NbMoSi4 (P4/mmm)

NbMoSi4 was built from WMoSi4 (P4/mmm) by replacing W by Nb.

The geometry is from r2SCAN (our DFT code, 500 eV cutoff) under symmetry constraints. Values from the hybrid HSE06 (our DFT code) follow a separate relaxation.

Computing times, on virtual CPUs of a shared AMD EPYC server
Method | k-points | One run
r2SCAN (our DFT code) | 12×12×5 | 35 s on 1 CPU
SCAN+rVV10 (VASP) | 12×12×5 | not given
r2SCAN+SOC (our DFT code) | 12×12×5 | 56 s on 1 CPU
HSE06 (our DFT code) | 10×10×4 | 74 s on 2 CPUs
One run is the wall time to compute the 6-atom cell from scratch, at fixed geometry with those k-points, plus any analysis of its bands, orbitals and charges, which differs between methods.

The plasma energy is the unscreened one, from the bands' slopes on the Fermi surface, which was sampled on a fine grid of its own, and not on the k-mesh. It is not the plasmon's energy, which is shifted by transitions between bands. Among metals that have been measured, Drude fits to optical data mostly come within 10% of such values for simple and noble metals. They are up to about 40% lower for transition metals and their compounds, and lower still for strongly correlated ones. The mean over directions is a root mean square, and can be far from the value in any one direction: here the values in the basal plane and along c differ by a factor of up to 1.9. The resistivity is only the part that phonons cause in a perfect, ordered crystal, by the Boltzmann equation with harmonic phonons and no thermal expansion. In tests, half of 74 compounds measured 1.1 to 2 times r2SCAN's value, or 1.2 to 2.1 times PBEsol's, in part from their defects. A quarter measured more, carbides often several times as much, and a few about a third less than was computed. The mean over directions is the inverse of the mean conductivity, and is near a polycrystal's value. HSE06 tends to make a metal's bands too wide and its moments too large, so a GGA is often nearer to measurement.

The crystal is tetragonal (P4/mmm). Its primitive cell in JSON:
{"lattice_angstrom": [[3.2322, 0.0, 0.0], [0.0, 3.2322, 0.0], [0.0, 0.0, 8.024]], "species": ["Si", "Si", "Si", "Si", "Mo", "Nb"], "fractional": [[0.0, 0.0, 0.3381], [0.0, 0.0, 0.6619], [0.5, 0.5, 0.1717], [0.5, 0.5, 0.8283], [0.5, 0.5, 0.5], [0.0, 0.0, 0.0]]}

Property | r2SCAN | HSE06
Formation energy (eV/atom) | −0.443 | −0.515
Volume per atom (Å³) | 13.97 | 13.86
Resistivity from phonons at 300 K (mean over directions), in μΩ cm | 18.2 | n/a
Drude plasma energy (mean over directions), in eV | 3.70 | n/a

It has no band gap in r2SCAN, and the states at the Fermi level are mainly Nb d and Mo d. It has none in HSE06 either.

At 0 K, r2SCAN finds no imaginary vibration in a supercell of 192 atoms.